Relaxed structures: NaLi3H8N4

Hydrostatic pressure was applied to NaLi3H8N4. The atoms and the lattice relaxed at each pressure.

NaLi3H8N4 (C2), relaxed in r2SCAN (our DFT code):
{"group": "C2", "cell": {"a": 7.337, "b": 10.436, "c": 4.909, "beta": 130.63}, "sites": [["H", "4c", 0.1224, 0.3237, 0.9118], ["H", "4c", 0.1571, 0.433, 0.4257], ["H", "4c", 0.2114, 0.0352, 0.6364], ["H", "4c", 0.2253, 0.2193, 0.807], ["Li", "2a", 0, 0.1236, 0], ["Li", "2a", 0, 0.8757, 0], ["Li", "2b", 0, 0.8658, 0.5], ["N", "4c", 0.1943, 0.9904, 0.4361], ["N", "4c", 0.2411, 0.7592, 0.974], ["Na", "2b", 0, 0.6132, 0.5]]}

NaLi3H8N4 (C2), relaxed in PBE (SIESTA):
{"group": "C2", "cell": {"a": 7.47, "b": 10.569, "c": 5.019, "beta": 131.61}, "sites": [["H", "4c", 0.1129, 0.3196, 0.8803], ["H", "4c", 0.1495, 0.4377, 0.3925], ["H", "4c", 0.1974, 0.041, 0.6228], ["H", "4c", 0.238, 0.2127, 0.8205], ["Li", "2a", 0, 0.127, 0], ["Li", "2a", 0, 0.8771, 0], ["Li", "2b", 0, 0.8644, 0.5], ["N", "4c", 0.1941, 0.9921, 0.4384], ["N", "4c", 0.241, 0.7576, 0.974], ["Na", "2b", 0, 0.6103, 0.5]]}

NaLi3H8N4 (C2), at 1.5 GPa, relaxed in PBEsol (our DFT code):
{"group": "C2", "cell": {"a": 7.158, "b": 10.147, "c": 4.761, "beta": 130.38}, "sites": [["H", "4c", 0.116, 0.6719, 0.3365], ["H", "4c", 0.1489, 0.5695, 0.9071], ["H", "4c", 0.2082, 0.7803, 0.6482], ["H", "4c", 0.2123, 0.9622, 0.7653], ["Li", "2a", 0, 0.1264, 0], ["Li", "2a", 0, 0.8748, 0], ["Li", "2b", 0, 0.1363, 0.5], ["N", "4c", 0.1985, 0.0093, 0.9429], ["N", "4c", 0.2494, 0.2421, 0.5053], ["Na", "2b", 0, 0.3921, 0.5]]}

NaLi3H8N4 (C2), at 1.5 GPa, relaxed in r2SCAN (our DFT code):
{"group": "C2", "cell": {"a": 7.238, "b": 10.177, "c": 4.788, "beta": 130.74}, "sites": [["H", "4c", 0.1218, 0.6717, 0.336], ["H", "4c", 0.153, 0.5701, 0.8961], ["H", "4c", 0.2082, 0.779, 0.6405], ["H", "4c", 0.2203, 0.9643, 0.781], ["Li", "2a", 0, 0.1272, 0], ["Li", "2a", 0, 0.8749, 0], ["Li", "2b", 0, 0.1345, 0.5], ["N", "4c", 0.1985, 0.0098, 0.9476], ["N", "4c", 0.2473, 0.2414, 0.5064], ["Na", "2b", 0, 0.3905, 0.5]]}

NaLi3H8N4 (C2), at 1.5 GPa, relaxed in PBE (SIESTA):
{"group": "C2", "cell": {"a": 7.16, "b": 10.366, "c": 4.896, "beta": 130.95}, "sites": [["H", "4c", 0.0969, 0.6843, 0.366], ["H", "4c", 0.1349, 0.5566, 0.9339], ["H", "4c", 0.186, 0.9541, 0.7471], ["H", "4c", 0.2447, 0.7929, 0.6762], ["Li", "2a", 0, 0.1227, 0], ["Li", "2a", 0, 0.8681, 0], ["Li", "2b", 0, 0.1375, 0.5], ["N", "4c", 0.1999, 0.0065, 0.9418], ["N", "4c", 0.2479, 0.2437, 0.5033], ["Na", "2b", 0, 0.3955, 0.5]]}

NaLi3H8N4 (C2), at 3 GPa, relaxed in PBEsol (our DFT code):
{"group": "C2", "cell": {"a": 6.982, "b": 9.826, "c": 4.695, "beta": 129.1}, "sites": [["H", "4c", 0.1246, 0.6637, 0.3471], ["H", "4c", 0.1499, 0.5762, 0.9199], ["H", "4c", 0.1915, 0.7778, 0.6415], ["H", "4c", 0.2215, 0.9604, 0.7669], ["Li", "2a", 0, 0.1305, 0], ["Li", "2a", 0, 0.8731, 0], ["Li", "2b", 0, 0.1364, 0.5], ["N", "4c", 0.2018, 0.0103, 0.9399], ["N", "4c", 0.2457, 0.7427, 0.4952], ["Na", "2b", 0, 0.3977, 0.5]]}

NaLi3H8N4 (C2), at 3 GPa, relaxed in r2SCAN (our DFT code):
{"group": "C2", "cell": {"a": 7.053, "b": 9.944, "c": 4.707, "beta": 129.64}, "sites": [["H", "4c", 0.1244, 0.6669, 0.3457], ["H", "4c", 0.1517, 0.5735, 0.9079], ["H", "4c", 0.1988, 0.7786, 0.6415], ["H", "4c", 0.2245, 0.963, 0.7751], ["Li", "2a", 0, 0.1293, 0], ["Li", "2a", 0, 0.8731, 0], ["Li", "2b", 0, 0.1351, 0.5], ["N", "4c", 0.2012, 0.0098, 0.9434], ["N", "4c", 0.2489, 0.7421, 0.4955], ["Na", "2b", 0, 0.3946, 0.5]]}

NaLi3H8N4 (C2), at 4.5 GPa, relaxed in PBEsol (our DFT code):
{"group": "C2", "cell": {"a": 6.855, "b": 9.549, "c": 4.657, "beta": 128.23}, "sites": [["H", "4c", 0.1319, 0.6564, 0.3599], ["H", "4c", 0.1515, 0.5827, 0.9304], ["H", "4c", 0.1812, 0.7767, 0.6378], ["H", "4c", 0.2308, 0.9586, 0.7719], ["Li", "2a", 0, 0.1338, 0], ["Li", "2a", 0, 0.8715, 0], ["Li", "2b", 0, 0.1358, 0.5], ["N", "4c", 0.2052, 0.0111, 0.9392], ["N", "4c", 0.242, 0.7429, 0.4953], ["Na", "2b", 0, 0.402, 0.5]]}

NaLi3H8N4 (C2), at 4.5 GPa, relaxed in r2SCAN (our DFT code):
{"group": "C2", "cell": {"a": 6.923, "b": 9.689, "c": 4.663, "beta": 128.75}, "sites": [["H", "4c", 0.1301, 0.6606, 0.358], ["H", "4c", 0.1535, 0.5789, 0.9196], ["H", "4c", 0.1898, 0.7781, 0.6389], ["H", "4c", 0.2309, 0.9616, 0.7758], ["Li", "2a", 0, 0.132, 0], ["Li", "2a", 0, 0.8712, 0], ["Li", "2b", 0, 0.1349, 0.5], ["N", "4c", 0.2037, 0.0101, 0.9414], ["N", "4c", 0.2457, 0.7422, 0.4962], ["Na", "2b", 0, 0.3988, 0.5]]}
